Relaxed structures: SbSBr

One point defect at a time was put into SbSBr: Sb-on-S antisite; Br vacancy. The perfect cell has 36 atoms. Its lattice was held, and the atoms relaxed.

SbSBr (C2/m), relaxed in r2SCAN+D3(BJ):
{"group": "C2/m", "cell": {"a": 12.081, "b": 3.942, "c": 8.596, "beta": 127.18}, "sites": [["Br", "4i", 0.0765, 0.5, 0.8544], ["S", "4i", 0.1718, 0, 0.5763], ["Sb", "4i", 0.1429, 0, 0.2655]]}

SbSBr (C2/m), relaxed in rVV10:
{"group": "C2/m", "cell": {"a": 12.017, "b": 3.997, "c": 8.564, "beta": 125.84}, "sites": [["Br", "4i", 0.0806, 0, 0.8597], ["S", "4i", 0.1681, 0.5, 0.5774], ["Sb", "4i", 0.1466, 0.5, 0.2646]]}

A neutral Sb-on-S antisite in SbSBr (C2/m), 36-atom cell, spin-polarized, relaxed in r2SCAN+D3(BJ):
36
Lattice="5.1176 0.7657 -7.4698 6.6343 -0.7789 6.1605 0.0009 -12.0799 0.1298" pbc="T T T"
Sb 6.326 -2.565 -5.757
Sb 4.338 -8.613 -5.477
S 6.385 -10.03 -4.603
S 4.463 -3.972 -4.397
S 8.54 -7.415 -3.774
S 6.519 -1.264 -3.653
Sb 4.59 -6.888 -3.229
S 2.627 -1.26 -3.22
Sb 8.632 -2.643 -2.755
Sb 6.725 -8.737 -2.515
Sb 4.694 -2.6 -2.334
Sb 2.66 -8.733 -2.062
Br 10.662 -4.665 -2.149
Br 8.754 -10.93 -1.889
Br 6.809 -4.638 -1.639
Br 4.794 -10.816 -1.357
Br 2.78 -4.634 -1.191
Br 0.814 -10.921 -1.004
Br 10.884 -1.36 -0.191
Br 8.846 -7.368 0.02
Br 6.996 -1.357 0.26
Br 5.014 -7.379 0.578
Br 3.023 -1.352 0.702
Sb 8.983 -3.34 0.846
Br 1.152 -7.359 0.877
Sb 7.047 -9.425 1.116
Sb 5.099 -3.419 1.306
Sb 3.144 -9.421 1.551
S 9.164 -10.804 1.987
S 7.185 -4.759 2.203
S 5.212 -10.867 2.391
S 3.259 -4.755 2.64
S 7.25 -8.185 3.269
S 5.328 -2.05 3.351
Sb 7.395 -3.413 4.282
Sb 5.458 -9.737 4.589

A neutral Sb-on-S antisite in SbSBr (C2/m), 36-atom cell, spin-polarized, relaxed in rVV10:
36
Lattice="5.1885 0.8352 -7.5835 6.7284 -0.8486 6.2559 0.0156 -12.0138 0.2612" pbc="T T T"
Sb 6.426 -2.566 -5.816
Sb 4.406 -8.484 -5.491
S 6.477 -9.956 -4.594
S 4.532 -3.977 -4.402
S 8.683 -7.296 -3.74
S 6.605 -1.175 -3.694
S 2.672 -1.171 -3.256
Sb 4.668 -6.766 -3.154
Sb 8.762 -2.535 -2.756
Sb 6.846 -8.654 -2.448
Sb 4.765 -2.501 -2.323
Br 10.82 -4.641 -2.102
Sb 2.694 -8.649 -1.986
Br 8.887 -10.903 -1.755
Br 6.924 -4.612 -1.576
Br 4.879 -10.78 -1.221
Br 2.819 -4.607 -1.118
Br 0.852 -10.894 -0.859
Br 11.035 -1.365 -0.203
Br 8.974 -7.297 0.05
Br 7.093 -1.359 0.263
Br 5.088 -7.309 0.622
Br 3.067 -1.354 0.711
Br 1.171 -7.288 0.919
Sb 9.105 -3.41 0.891
Sb 7.156 -9.433 1.22
Sb 5.174 -3.509 1.357
Sb 3.198 -9.428 1.661
S 9.308 -10.8 2.096
S 7.296 -4.825 2.3
S 5.295 -10.889 2.516
S 3.309 -4.82 2.744
S 7.35 -8.135 3.414
S 5.404 -2.037 3.408
Sb 7.5 -3.375 4.39
Sb 5.544 -9.688 4.739

A neutral Br vacancy in SbSBr (C2/m), 36-atom cell, relaxed in r2SCAN+D3(BJ):
35
Lattice="5.1176 0.7657 -7.4698 6.6343 -0.7789 6.1605 0.0009 -12.0799 0.1298" pbc="T T T"
Sb 6.299 -2.56 -5.727
Sb 4.332 -8.619 -5.531
S 6.337 -10.038 -4.588
S 4.457 -3.98 -4.452
S 8.474 -7.383 -3.742
S 6.528 -1.288 -3.615
S 4.566 -7.246 -3.443
S 2.627 -1.284 -3.18
Sb 8.617 -2.681 -2.75
Sb 6.492 -8.729 -2.504
Sb 4.697 -2.749 -2.313
Sb 2.89 -8.725 -2.103
Br 10.663 -4.712 -2.135
Br 8.658 -10.75 -1.847
Br 6.737 -4.725 -1.706
Br 2.835 -4.721 -1.271
Br 0.917 -10.741 -0.985
Br 10.882 -1.334 -0.205
Br 8.87 -7.39 0.063
Br 6.939 -1.317 0.233
Br 5.013 -7.377 0.575
Br 3.073 -1.313 0.663
Br 1.138 -7.381 0.924
Sb 9.017 -3.335 0.87
Sb 7.07 -9.412 1.177
Sb 5.099 -3.354 1.308
Sb 3.135 -9.408 1.616
S 9.214 -10.813 1.991
S 7.186 -4.748 2.185
S 5.221 -10.83 2.473
S 3.254 -4.743 2.623
S 7.322 -8.153 3.286
S 5.335 -2.057 3.409
Sb 7.411 -3.451 4.284
Sb 5.456 -9.551 4.574

A neutral Br vacancy in SbSBr (C2/m), 36-atom cell, relaxed in rVV10:
35
Lattice="5.1885 0.8352 -7.5835 6.7284 -0.8486 6.2559 0.0156 -12.0138 0.2612" pbc="T T T"
Sb 6.389 -2.529 -5.782
Sb 4.405 -8.583 -5.499
S 6.451 -9.986 -4.519
S 4.522 -3.968 -4.491
S 8.625 -7.25 -3.738
S 6.616 -1.2 -3.632
S 4.642 -7.138 -3.388
S 2.675 -1.196 -3.193
Sb 8.743 -2.598 -2.749
Sb 6.651 -8.571 -2.43
Sb 4.766 -2.683 -2.312
Br 10.823 -4.697 -2.075
Sb 2.889 -8.567 -2.011
Br 8.795 -10.711 -1.722
Br 6.854 -4.719 -1.638
Br 2.874 -4.714 -1.195
Br 0.949 -10.702 -0.848
Br 11.032 -1.304 -0.229
Br 9.01 -7.347 0.111
Br 7.027 -1.294 0.202
Br 5.086 -7.352 0.602
Br 3.118 -1.29 0.638
Sb 9.149 -3.373 0.916
Br 1.15 -7.338 0.987
Sb 7.188 -9.447 1.274
Sb 5.175 -3.411 1.36
Sb 3.178 -9.443 1.72
S 9.35 -10.831 2.164
S 7.297 -4.8 2.26
S 5.304 -10.862 2.598
S 3.299 -4.795 2.705
S 7.407 -8.089 3.403
S 5.413 -2.041 3.486
Sb 7.52 -3.438 4.392
Sb 5.543 -9.512 4.729
